Crystal record: TiCrNi2B2 (P-62m)

The starting structure is that of TiCrIr2B2 (P-62m), with Ir replaced by Ni.

VASP relaxed the atoms and the lattice in PBE, with PBE PAW potentials (B, Ti_pv, Cr_pv, Ni_pv), a 520 eV cutoff, Gaussian smearing of 0.1 eV and 4×4×9 k-points along the computed cell's own vectors. The spins are collinear and spin–orbit coupling is left out, so no moment has an orbital part. An atom's moment is the part within a sphere round it, so the atoms' moments needn't add up to the cell's. In a test, such moments on V to Ni lay typically 0.2 to 0.4 μB from measured ordered moments. In a test, a search of spin orders like the one below ended with antiparallel spins for three in four known antiferromagnets, and with parallel ones for seven in eight ferromagnets.

Computing times, on virtual CPUs of a shared Intel Xeon server
Method | k-points | Work | Runs | Total CPU time
PBE (VASP) | 4×4×9 | 1 cell of 18 atoms, relaxed | 5 | 2.1 h
A total includes any relaxation, mostly from another method's geometry, and further runs for band edges, spin states, other properties or references, whose cells and meshes can differ.

The PBE formation energy is against the pure elements, each relaxed by the same method, and has no fitted corrections. In a test on known compounds, such values lay typically 0.05 eV per atom from measured enthalpies, and over 0.18 in one case of ten. It doesn't show whether the crystal is stable against other compounds.

The crystal is hexagonal (P-62m). Its 18-atom cell in POSCAR format:
TiCrNi2B2
1.0
8.1943 0 0
-4.0972 7.0965 0
0 0 3.0523
B Ti Cr Ni
6 3 3 6
Direct
0 0 0.5
0 0.2119 0.5
0.2119 0 0.5
0.7881 0.7881 0.5
0.6667 0.3333 0
0.3333 0.6667 0
0 0.4245 0
0.4245 0 0
0.5755 0.5755 0
0.8158 0 0
0.1842 0.1842 0
0 0.8158 0
0.7199 0.187 0.5
0.4671 0.2801 0.5
0.813 0.5329 0.5
0.2801 0.4671 0.5
0.5329 0.813 0.5
0.187 0.7199 0.5

Spin moments in μB, in the same order of atoms:
PBE: −0.04 −0.04 −0.04 −0.04 0.00 0.00 0.01 0.01 0.01 0.90 0.90 0.90 0.06 0.06 0.06 0.06 0.06 0.06

Net spin moment of the 18-atom cell: PBE gives 2.93 μB
Formation energy: PBE gives −0.483 eV/atom
Volume: PBE gives 9.86 Å³ per atom

In PBE the state given has parallel spins, and no gap or one of under 0.1 eV. Its spins started with sizes of 3 μB on Cr and 1.5 μB on Ni. The crystal was first relaxed from a start with parallel spins, and one other pattern of signs was then tried at that geometry. The first state is the one given. The other had antiparallel spins that cancel, and lay 40 meV per atom of Cr above it. An order that wasn't tried may lie lower. The relaxation kept the symmetry of the atoms and their starting spins. Any distortions of under 0.02 Å were then averaged out.